Crystal record: TlPtBiO6 (P312)

TlPtBiO6 was derived from TlPtAsO6 (P312) by replacing As by Bi.

Method
VASP relaxed the cell in r2SCAN, with PBE PAW potentials (O, Pt, Tl_d, Bi_d), a 520 eV cutoff, Gaussian smearing of 0.1 eV. A copy was also relaxed with the machine-learned potential MACE-MPA-0.

Computing times, on virtual CPUs of a shared Intel Xeon server
Method | k-points | One run
r2SCAN (VASP) | 8×8×7 | not given
r2SCAN (GPAW) | 8×8×7 | 3.3 min on 8 CPUs
TPSS (VASP) | 8×8×7 | not given
TM (VASP) | 8×8×7 | not given
HSE06 (VASP) | 8×8×8 | not given
MACE-MPA-0 | n/a | under 1 s on 1 CPU
One run is the wall time to compute the 9-atom cell from scratch, at fixed geometry with those k-points, plus any analysis of its bands, orbitals and charges, which differs between methods. HSE06 (VASP) takes its exact exchange from every second k-point along each axis.

The density of states is a broadened average over interpolated bands, and can be 20% or more from the value at the Fermi level itself.

Structure
The crystal is trigonal (P312). Its primitive cell in fractional coordinates:
a, b, c = 5.433, 5.433, 4.663 Å; α, β, γ = 90°, 90°, 120°
O 0.3475 0.9818 0.2645
O 0.0182 0.3658 0.2645
O 0.6342 0.6525 0.2645
O 0.0182 0.6525 0.7355
O 0.6342 0.9818 0.7355
O 0.3475 0.3658 0.7355
Bi 0.6667 0.3333 0.5
Pt 0.3333 0.6667 0.5
Tl 0 0 0

Properties
Method | Formation energy (eV/atom) | Volume per atom (Å³) | Bulk modulus (GPa) | Density of states at E_F (states/eV per atom)
r2SCAN | −0.802 | 13.24 | n/a | 0.15
MACE-MPA-0 | −0.829 | 14.02 | 85 | n/a

It has no band gap in r2SCAN, and the states at the Fermi level are mainly O p and Pt d.

Stability
At 0 K, MACE-MPA-0 finds no imaginary vibration in a supercell of 72 atoms.